Relaxed structures: Sr5Al6

In Sr5Al6, one Sr atom in 20 (14-fold site) was replaced by Ba, La or Hf. All runs used one cell of 44 atoms, in which the atoms and the lattice relaxed.

Sr5Al6 (P-6m2), relaxed in r2SCAN:
{"group": "P-6m2", "cell": {"a": 5.855, "c": 10.749}, "sites": [["Al", "1c", "1/3", "2/3", 0], ["Al", "2g", 0, 0, 0.3095], ["Al", "3k", 0.3484, 0.1742, 0.5], ["Sr", "1a", 0, 0, 0], ["Sr", "2h", "1/3", "2/3", 0.3272], ["Sr", "2i", "2/3", "1/3", 0.1944]]}

Sr5Al6 (P-6m2), relaxed in PBEsol:
{"group": "P-6m2", "cell": {"a": 5.787, "c": 10.625}, "sites": [["Al", "1c", "1/3", "2/3", 0], ["Al", "2g", 0, 0, 0.3055], ["Al", "3k", 0.3477, 0.1738, 0.5], ["Sr", "1a", 0, 0, 0], ["Sr", "2h", "1/3", "2/3", 0.3273], ["Sr", "2i", "2/3", "1/3", 0.1945]]}

Sr5Al6 (P-6m2), relaxed in r2SCAN+SOC:
{"group": "P-6m2", "cell": {"a": 5.855, "c": 10.747}, "sites": [["Al", "1c", "1/3", "2/3", 0], ["Al", "2g", 0, 0, 0.3095], ["Al", "3k", 0.3484, 0.1742, 0.5], ["Sr", "1a", 0, 0, 0], ["Sr", "2h", "1/3", "2/3", 0.3272], ["Sr", "2i", "2/3", "1/3", 0.1944]]}

Ba substituting for Sr (14-fold site) in Sr5Al6 (P-6m2), 1 in 20, relaxed in r2SCAN:
{"group": "P3m1", "cell": {"a": 11.744, "c": 10.76}, "sites": [["Al", "1b", "1/3", "2/3", 0.9825], ["Al", "1c", "2/3", "1/3", 0.3096], ["Al", "1c", "2/3", "1/3", 0.6907], ["Al", "3d", 0.0789, 0.1578, 0.5021], ["Al", "3d", 0.1646, 0.3293, 0.3118], ["Al", "3d", 0.167, 0.3341, 0.6906], ["Al", "3d", 0.3333, 0.1667, 0.0024], ["Al", "3d", 0.5798, 0.1597, 0.5005], ["Al", "6e", 0.0778, 0.419, 0.5003], ["Ba", "1b", "1/3", "2/3", 0.3139], ["Sr", "1a", 0, 0, 0.1939], ["Sr", "1a", 0, 0, 0.8048], ["Sr", "1b", "1/3", "2/3", 0.6626], ["Sr", "1c", "2/3", "1/3", 0.9985], ["Sr", "3d", 0.0041, 0.5021, 0.8062], ["Sr", "3d", 0.1662, 0.3323, 0.0005], ["Sr", "3d", 0.3326, 0.1663, 0.3292], ["Sr", "3d", 0.334, 0.167, 0.6749], ["Sr", "3d", 0.5022, 0.0045, 0.1958]]}

Ba substituting for Sr (14-fold site) in Sr5Al6 (P-6m2), 1 in 20, relaxed in PBEsol:
{"group": "P3m1", "cell": {"a": 11.6, "c": 10.635}, "sites": [["Al", "1a", 0, 0, 0.9838], ["Al", "1b", "1/3", "2/3", 0.3058], ["Al", "1b", "1/3", "2/3", 0.6948], ["Al", "3d", 0, 0.5, 0.0021], ["Al", "3d", 0.2466, 0.4932, 0.5005], ["Al", "3d", 0.3325, 0.1662, 0.6947], ["Al", "3d", 0.3372, 0.1686, 0.3073], ["Al", "3d", 0.5083, 0.2541, 0.502], ["Al", "6e", 0.0072, 0.2549, 0.5001], ["Ba", "1a", 0, 0, 0.3156], ["Sr", "1a", 0, 0, 0.6636], ["Sr", "1b", "1/3", "2/3", 0.9993], ["Sr", "1c", "2/3", "1/3", 0.194], ["Sr", "1c", "2/3", "1/3", 0.805], ["Sr", "3d", 0.0005, 0.5003, 0.6743], ["Sr", "3d", 0.165, 0.33, 0.8062], ["Sr", "3d", 0.1681, 0.3362, 0.196], ["Sr", "3d", 0.3344, 0.1672, 0.0004], ["Sr", "3d", 0.5003, 0.0006, 0.329]]}

Ba substituting for Sr (14-fold site) in Sr5Al6 (P-6m2), 1 in 20, relaxed in r2SCAN+SOC:
{"group": "P3m1", "cell": {"a": 11.744, "c": 10.76}, "sites": [["Al", "1a", 0, 0, 0.9824], ["Al", "1b", "1/3", "2/3", 0.3096], ["Al", "1b", "1/3", "2/3", 0.6907], ["Al", "3d", 0.2465, 0.493, 0.5005], ["Al", "3d", 0.3326, 0.1663, 0.6906], ["Al", "3d", 0.3374, 0.1687, 0.3118], ["Al", "3d", 0.5, 0, 0.0024], ["Al", "3d", 0.5089, 0.2544, 0.5021], ["Al", "6e", 0.0078, 0.2555, 0.5003], ["Ba", "1a", 0, 0, 0.3139], ["Sr", "1a", 0, 0, 0.6626], ["Sr", "1b", "1/3", "2/3", 0.9984], ["Sr", "1c", "2/3", "1/3", 0.1938], ["Sr", "1c", "2/3", "1/3", 0.8049], ["Sr", "3d", 0.0007, 0.5003, 0.6749], ["Sr", "3d", 0.1646, 0.3292, 0.8062], ["Sr", "3d", 0.1689, 0.3378, 0.1958], ["Sr", "3d", 0.3343, 0.1672, 0.0005], ["Sr", "3d", 0.5004, 0.0007, 0.3292]]}

La substituting for Sr (14-fold site) in Sr5Al6 (P-6m2), 1 in 20, relaxed in r2SCAN:
{"group": "P3m1", "cell": {"a": 11.674, "c": 10.751}, "sites": [["Al", "1a", 0, 0, 0.0231], ["Al", "1b", "1/3", "2/3", 0.3091], ["Al", "1b", "1/3", "2/3", 0.69], ["Al", "3d", 0.2458, 0.4915, 0.4994], ["Al", "3d", 0.3298, 0.1649, 0.3073], ["Al", "3d", 0.3336, 0.1668, 0.6909], ["Al", "3d", 0.5005, 0.0009, 0.9979], ["Al", "3d", 0.5069, 0.2535, 0.4986], ["Al", "6e", 0.0066, 0.2505, 0.4994], ["La", "1a", 0, 0, 0.3347], ["Sr", "1a", 0, 0, 0.6809], ["Sr", "1b", "1/3", "2/3", 0.0004], ["Sr", "1c", "2/3", "1/3", 0.1939], ["Sr", "1c", "2/3", "1/3", 0.8075], ["Sr", "3d", 0.0002, 0.5001, 0.3254], ["Sr", "3d", 0.1654, 0.3308, 0.1933], ["Sr", "3d", 0.1687, 0.3374, 0.806], ["Sr", "3d", 0.3331, 0.1665, 0.9993], ["Sr", "3d", 0.5005, 0.0009, 0.6699]]}

La substituting for Sr (14-fold site) in Sr5Al6 (P-6m2), 1 in 20, relaxed in PBEsol:
{"group": "P3m1", "cell": {"a": 11.543, "c": 10.624}, "sites": [["Al", "1a", 0, 0, 0.3063], ["Al", "1a", 0, 0, 0.6949], ["Al", "1c", "2/3", "1/3", 0.9752], ["Al", "3d", 0.0008, 0.5004, 0.3055], ["Al", "3d", 0.167, 0.3339, 0.0026], ["Al", "3d", 0.1734, 0.5867, 0.5017], ["Al", "3d", 0.1746, 0.0873, 0.5007], ["Al", "3d", 0.5021, 0.0042, 0.6964], ["Al", "6e", 0.4161, 0.0893, 0.5005], ["La", "1c", "2/3", "1/3", 0.6645], ["Sr", "1a", 0, 0, 0.9999], ["Sr", "1b", "1/3", "2/3", 0.193], ["Sr", "1b", "1/3", "2/3", 0.8051], ["Sr", "1c", "2/3", "1/3", 0.3185], ["Sr", "3d", 0.1666, 0.3331, 0.6746], ["Sr", "3d", 0.1671, 0.3343, 0.3303], ["Sr", "3d", 0.3291, 0.1645, 0.1945], ["Sr", "3d", 0.3358, 0.1679, 0.8061], ["Sr", "3d", 0.5001, 0.0003, 0.0008]]}

La substituting for Sr (14-fold site) in Sr5Al6 (P-6m2), 1 in 20, relaxed in r2SCAN+SOC:
{"group": "P3m1", "cell": {"a": 11.673, "c": 10.752}, "sites": [["Al", "1b", "1/3", "2/3", 0.0231], ["Al", "1c", "2/3", "1/3", 0.3091], ["Al", "1c", "2/3", "1/3", 0.69], ["Al", "3d", 0.0799, 0.1597, 0.4986], ["Al", "3d", 0.1665, 0.333, 0.6909], ["Al", "3d", 0.1684, 0.3369, 0.3073], ["Al", "3d", 0.3324, 0.1662, 0.9979], ["Al", "3d", 0.5791, 0.1582, 0.4994], ["Al", "6e", 0.0829, 0.4228, 0.4994], ["La", "1b", "1/3", "2/3", 0.3347], ["Sr", "1a", 0, 0, 0.1939], ["Sr", "1a", 0, 0, 0.8074], ["Sr", "1b", "1/3", "2/3", 0.6809], ["Sr", "1c", "2/3", "1/3", 0.0004], ["Sr", "3d", 0.0025, 0.5012, 0.1933], ["Sr", "3d", 0.1668, 0.3336, 0.9993], ["Sr", "3d", 0.3324, 0.1662, 0.6699], ["Sr", "3d", 0.3335, 0.1668, 0.3254], ["Sr", "3d", 0.502, 0.0041, 0.806]]}

Hf substituting for Sr (14-fold site) in Sr5Al6 (P-6m2), 1 in 20, relaxed in r2SCAN:
{"group": "P3m1", "cell": {"a": 11.558, "c": 10.786}, "sites": [["Al", "1b", "1/3", "2/3", 0.8996], ["Al", "1c", "2/3", "1/3", 0.3145], ["Al", "1c", "2/3", "1/3", 0.6918], ["Al", "3d", 0.0815, 0.1631, 0.5057], ["Al", "3d", 0.1672, 0.3345, 0.3099], ["Al", "3d", 0.1754, 0.3509, 0.6994], ["Al", "3d", 0.3313, 0.1657, 0.0075], ["Al", "3d", 0.5779, 0.1557, 0.5035], ["Al", "6e", 0.0899, 0.4279, 0.5038], ["Hf", "1b", "1/3", "2/3", 0.6348], ["Sr", "1a", 0, 0, 0.1899], ["Sr", "1a", 0, 0, 0.8099], ["Sr", "1b", "1/3", "2/3", 0.3119], ["Sr", "1c", "2/3", "1/3", 0.9981], ["Sr", "3d", 0.0035, 0.5018, 0.8013], ["Sr", "3d", 0.1685, 0.337, 0.0031], ["Sr", "3d", 0.3306, 0.1653, 0.3358], ["Sr", "3d", 0.332, 0.166, 0.6791], ["Sr", "3d", 0.5072, 0.0144, 0.197]]}

Hf substituting for Sr (14-fold site) in Sr5Al6 (P-6m2), 1 in 20, relaxed in PBEsol:
{"group": "P3m1", "cell": {"a": 11.437, "c": 10.655}, "sites": [["Al", "1a", 0, 0, 0.0997], ["Al", "1b", "1/3", "2/3", 0.3038], ["Al", "1b", "1/3", "2/3", 0.6895], ["Al", "3d", 0.2451, 0.4902, 0.4964], ["Al", "3d", 0.3134, 0.1567, 0.2975], ["Al", "3d", 0.3339, 0.1669, 0.6932], ["Al", "3d", 0.5009, 0.0019, 0.9928], ["Al", "3d", 0.5039, 0.2519, 0.4932], ["Al", "6e", 0.0051, 0.2445, 0.497], ["Hf", "1a", 0, 0, 0.367], ["Sr", "1a", 0, 0, 0.6907], ["Sr", "1b", "1/3", "2/3", 0.0009], ["Sr", "1c", "2/3", "1/3", 0.1912], ["Sr", "1c", "2/3", "1/3", 0.8096], ["Sr", "3d", 0.1653, 0.3306, 0.1981], ["Sr", "3d", 0.1737, 0.3473, 0.8027], ["Sr", "3d", 0.329, 0.1645, 0.9963], ["Sr", "3d", 0.5006, 0.0011, 0.3208], ["Sr", "3d", 0.5013, 0.0027, 0.6642]]}

Hf substituting for Sr (14-fold site) in Sr5Al6 (P-6m2), 1 in 20, relaxed in r2SCAN+SOC:
{"group": "P3m1", "cell": {"a": 11.557, "c": 10.786}, "sites": [["Al", "1b", "1/3", "2/3", 0.3146], ["Al", "1b", "1/3", "2/3", 0.6917], ["Al", "1c", "2/3", "1/3", 0.8994], ["Al", "3d", 0.1557, 0.5778, 0.5035], ["Al", "3d", 0.1631, 0.0816, 0.5057], ["Al", "3d", 0.1657, 0.3313, 0.0075], ["Al", "3d", 0.3344, 0.1672, 0.3099], ["Al", "3d", 0.351, 0.1755, 0.6994], ["Al", "6e", 0.428, 0.0899, 0.5038], ["Hf", "1c", "2/3", "1/3", 0.6346], ["Sr", "1a", 0, 0, 0.1899], ["Sr", "1a", 0, 0, 0.8099], ["Sr", "1b", "1/3", "2/3", 0.998], ["Sr", "1c", "2/3", "1/3", 0.3118], ["Sr", "3d", 0.0145, 0.5072, 0.197], ["Sr", "3d", 0.1653, 0.3306, 0.3358], ["Sr", "3d", 0.166, 0.332, 0.6791], ["Sr", "3d", 0.337, 0.1685, 0.0032], ["Sr", "3d", 0.5018, 0.0036, 0.8013]]}
